Relaxed structures: Cu2HfSe2Te

In Cu2HfSe2Te, one Se atom in 8 (next to 3 Cu and 1 Hf) was replaced by P, As or I. All runs used one cell of 24 atoms, in which the atoms and the lattice relaxed.

Cu2HfSe2Te (P-1), relaxed in r2SCAN:
{"group": "P-1", "cell": {"a": 3.961, "b": 7.207, "c": 10.075, "alpha": 99.88, "beta": 101.31, "gamma": 90.0}, "sites": [["Cu", "2i", 0.0469, 0.1555, 0.0934], ["Cu", "2i", 0.2881, 0.5766, 0.5765], ["Hf", "2i", 0.3593, 0.9549, 0.7185], ["Se", "2i", 0.0796, 0.8409, 0.1587], ["Se", "2i", 0.4135, 0.6606, 0.8271], ["Te", "2i", 0.2505, 0.2166, 0.501]]}

Cu2HfSe2Te (P-1), relaxed in PBEsol:
{"group": "P-1", "cell": {"a": 3.91, "b": 7.095, "c": 9.946, "alpha": 99.75, "beta": 101.29, "gamma": 90.01}, "sites": [["Cu", "2i", 0.0474, 0.1542, 0.094], ["Cu", "2i", 0.2881, 0.5775, 0.5767], ["Hf", "2i", 0.3601, 0.9565, 0.7202], ["Se", "2i", 0.0789, 0.8332, 0.1571], ["Se", "2i", 0.4141, 0.6557, 0.8285], ["Te", "2i", 0.2505, 0.2138, 0.501]]}

Cu2HfSe2Te (P-1), relaxed in r2SCAN+D3(BJ)-ATM:
{"group": "P-1", "cell": {"a": 3.944, "b": 7.112, "c": 10.004, "alpha": 99.34, "beta": 101.34, "gamma": 90.0}, "sites": [["Cu", "2i", 0.0466, 0.157, 0.0926], ["Cu", "2i", 0.2888, 0.5764, 0.5778], ["Hf", "2i", 0.3597, 0.9558, 0.7195], ["Se", "2i", 0.0799, 0.8368, 0.1593], ["Se", "2i", 0.4144, 0.6561, 0.8292], ["Te", "2i", 0.2501, 0.2156, 0.5001]]}

P substituting for Se (next to 3 Cu and 1 Hf) in Cu2HfSe2Te (P-1), 1 in 8, relaxed in r2SCAN:
24
Lattice="-0.0019 7.8287 0.0077 1.221 3.9071 -7.0676 -9.9466 -1.9547 0.1036" pbc="T T T"
Hf -5.988 3.913 -6.711
Hf -5.989 7.822 -6.707
Cu -7.992 1.945 -5.909
Se -0.519 3.889 -5.881
Cu -7.996 5.873 -5.897
Se -0.524 7.837 -5.873
Te -3.998 5.867 -5.459
Te -3.984 9.783 -5.476
Se -7.397 3.903 -4.594
Se -7.389 7.827 -4.583
Cu -5.029 3.899 -4.015
Cu -5.022 7.837 -4.013
Cu -3.547 1.955 -2.951
Cu -3.713 5.868 -2.901
Se -1.344 5.873 -2.36
P -1.377 1.962 -2.312
Te -4.741 0.012 -1.469
Te -4.744 3.9 -1.464
Se -8.209 1.96 -1.069
Cu -0.779 3.826 -1.137
Se -8.204 5.877 -1.067
Cu -0.776 7.921 -1.14
Hf -2.738 1.957 -0.264
Hf -2.731 5.871 -0.226

P substituting for Se (next to 3 Cu and 1 Hf) in Cu2HfSe2Te (P-1), 1 in 8, relaxed in PBEsol:
24
Lattice="-0.0019 7.7087 0.0085 1.1961 3.8464 -6.9659 -9.8278 -1.9247 0.0874" pbc="T T T"
Hf -5.938 3.851 -6.633
Hf -5.94 7.702 -6.631
Cu -7.901 1.914 -5.848
Cu -7.904 5.782 -5.836
Se -0.516 3.826 -5.742
Se -0.519 7.717 -5.733
Te -3.951 5.777 -5.411
Te -3.935 9.633 -5.427
Se -7.333 3.841 -4.506
Se -7.324 7.706 -4.495
Cu -4.979 3.835 -3.97
Cu -4.972 7.72 -3.968
Cu -3.524 1.925 -2.911
Cu -3.663 5.778 -2.869
Se -1.308 5.783 -2.369
P -1.349 1.933 -2.309
Te -4.689 0.012 -1.438
Te -4.692 3.84 -1.432
Se -8.124 1.929 -1.118
Cu -0.774 3.781 -1.101
Se -8.121 5.788 -1.117
Cu -0.772 7.786 -1.104
Hf -2.695 1.927 -0.245
Hf -2.68 5.781 -0.227

As substituting for Se (next to 3 Cu and 1 Hf) in Cu2HfSe2Te (P-1), 1 in 8, relaxed in r2SCAN:
24
Lattice="0.0007 7.8246 0.0019 1.1973 3.9107 -7.0883 -9.9431 -1.9571 0.0713" pbc="T T T"
Hf -6.005 3.912 -6.734
Hf -6.005 7.821 -6.733
Cu -8.016 1.948 -5.937
Se -0.557 3.9 -5.919
Cu -8.018 5.872 -5.932
Se -0.559 7.832 -5.916
Te -4.007 5.866 -5.499
Te -4.012 9.78 -5.507
Se -7.423 3.907 -4.623
Se -7.415 7.824 -4.616
Cu -5.053 3.911 -4.04
Cu -5.046 7.823 -4.04
Cu -3.623 1.956 -2.968
Cu -3.711 5.866 -2.939
As -1.299 1.957 -2.464
Se -1.337 5.868 -2.382
Te -4.746 0.005 -1.49
Te -4.747 3.905 -1.488
Se -8.189 1.956 -1.083
Cu -0.754 3.867 -1.111
Se -8.188 5.869 -1.083
Cu -0.752 7.869 -1.112
Hf -2.734 1.956 -0.315
Hf -2.743 5.868 -0.25

As substituting for Se (next to 3 Cu and 1 Hf) in Cu2HfSe2Te (P-1), 1 in 8, relaxed in PBEsol:
24
Lattice="0.0007 7.7052 0.0037 1.1687 3.8493 -6.9832 -9.8187 -1.9271 0.0507" pbc="T T T"
Hf -5.954 3.851 -6.655
Hf -5.958 7.701 -6.656
Cu -7.924 1.918 -5.875
Cu -7.926 5.781 -5.87
Se -0.559 3.836 -5.777
Se -0.56 7.712 -5.773
Te -3.958 5.777 -5.45
Te -3.963 9.629 -5.455
Se -7.359 3.846 -4.534
Se -7.353 7.703 -4.526
Cu -5.002 3.849 -3.996
Cu -4.997 7.704 -3.996
Cu -3.591 1.925 -2.929
Cu -3.66 5.776 -2.907
As -1.264 1.928 -2.465
Se -1.302 5.778 -2.389
Te -4.693 0.005 -1.462
Te -4.695 3.845 -1.458
Se -8.099 1.924 -1.136
Cu -0.748 3.818 -1.075
Se -8.098 5.783 -1.135
Cu -0.747 7.739 -1.076
Hf -2.688 1.926 -0.3
Hf -2.694 5.778 -0.251

I substituting for Se (next to 3 Cu and 1 Hf) in Cu2HfSe2Te (P-1), 1 in 8, relaxed in r2SCAN:
24
Lattice="0.0019 7.9046 0.009 1.1262 3.9445 -7.1663 -9.8869 -1.9784 -0.0196" pbc="T T T"
Hf -6.006 3.943 -6.811
Hf -6.001 7.9 -6.8
Se -0.619 3.964 -6.097
Se -0.622 7.87 -6.09
Cu -8.003 1.974 -6.02
Cu -8.003 5.915 -6.023
Te -4.047 5.919 -5.607
Te -4.07 9.876 -5.605
Se -7.447 3.948 -4.713
Se -7.455 7.89 -4.712
Cu -5.084 3.964 -4.115
Cu -5.086 7.879 -4.111
Cu -3.685 5.927 -3.067
Cu -3.863 1.972 -3.044
I -1.182 1.975 -2.67
Se -1.309 5.926 -2.473
Te -4.713 -0.022 -1.574
Te -4.711 3.97 -1.568
Se -8.101 1.986 -1.102
Cu -0.673 4.081 -1.068
Se -8.107 5.924 -1.097
Cu -0.674 7.769 -1.067
Hf -2.783 5.924 -0.367
Hf -2.862 1.972 -0.322

I substituting for Se (next to 3 Cu and 1 Hf) in Cu2HfSe2Te (P-1), 1 in 8, relaxed in PBEsol:
24
Lattice="0.0026 7.7957 0.0151 1.1078 3.8846 -7.0496 -9.7564 -1.9521 -0.0262" pbc="T T T"
Hf -5.943 3.889 -6.719
Hf -5.941 7.785 -6.706
Cu -7.892 1.944 -5.944
Se -0.607 3.902 -5.927
Cu -7.895 5.83 -5.943
Se -0.612 7.755 -5.912
Te -3.99 5.834 -5.541
Te -4.017 9.735 -5.531
Se -7.367 3.888 -4.608
Se -7.376 7.776 -4.605
Cu -5.013 3.909 -4.059
Cu -5.017 7.763 -4.05
Cu -3.789 1.943 -2.994
Cu -3.634 5.843 -3.012
I -1.154 1.943 -2.663
Se -1.277 5.842 -2.451
Te -4.652 -0.025 -1.53
Te -4.651 3.915 -1.523
Se -8.009 1.96 -1.149
Se -8.009 5.847 -1.139
Cu -0.697 3.991 -1.037
Cu -0.692 7.688 -1.035
Hf -2.787 1.943 -0.315
Hf -2.731 5.839 -0.334

I substituting for Se (next to 3 Cu and 1 Hf) in Cu2HfSe2Te (P-1), 1 in 8, relaxed in r2SCAN+D3(BJ)-ATM:
24
Lattice="0.0026 7.8638 0.0085 1.0851 3.9245 -7.0868 -9.8189 -1.9691 -0.0658" pbc="T T T"
Hf -6.004 3.923 -6.772
Hf -5.999 7.859 -6.763
Cu -7.985 1.964 -5.986
Se -0.649 3.944 -6.009
Cu -7.986 5.885 -5.989
Se -0.654 7.83 -6.001
Te -4.051 5.887 -5.573
Te -4.073 9.827 -5.573
Se -7.442 3.927 -4.668
Se -7.446 7.85 -4.668
Cu -5.082 3.944 -4.092
Cu -5.08 7.839 -4.09
Cu -3.659 5.895 -3.056
Cu -3.83 1.963 -3.033
I -1.162 1.963 -2.684
Se -1.288 5.895 -2.483
Te -4.683 -0.022 -1.574
Te -4.68 3.949 -1.566
Se -8.043 1.974 -1.156
Se -8.047 5.894 -1.151
Cu -0.673 4.052 -1.069
Cu -0.671 7.735 -1.068
Hf -2.759 5.893 -0.372
Hf -2.829 1.962 -0.333
